Relaxed structures: Be2RuPt

Shear strain was applied to Be2RuPt between [100] and [001]. The strain is the decrease of the right angle between them, in hundredths of a radian. Only the atoms relaxed in the strained cells.

Be2RuPt (P4/mmm), +1.2% shear strain between [100] and [001], relaxed in PBEsol:
{"group": "P2/m", "cell": {"a": 2.772, "b": 2.772, "c": 5.619, "beta": 90.69}, "sites": [["Be", "2m", 0.0007, 0, 0.2413], ["Pt", "1h", 0.5, 0.5, 0.5], ["Ru", "1e", 0.5, 0.5, 0]]}

Be2RuPt (P4/mmm), +2.4% shear strain between [100] and [001], relaxed in PBEsol:
{"group": "P2/m", "cell": {"a": 2.773, "b": 2.772, "c": 5.619, "beta": 91.38}, "sites": [["Be", "2m", 0.0014, 0, 0.2413], ["Pt", "1h", 0.5, 0.5, 0.5], ["Ru", "1e", 0.5, 0.5, 0]]}

Be2RuPt (P4/mmm), +3.6% shear strain between [100] and [001], relaxed in PBEsol:
{"group": "P2/m", "cell": {"a": 2.773, "b": 2.772, "c": 5.62, "beta": 92.06}, "sites": [["Be", "2m", 0.0022, 0, 0.2411], ["Pt", "1h", 0.5, 0.5, 0.5], ["Ru", "1e", 0.5, 0.5, 0]]}
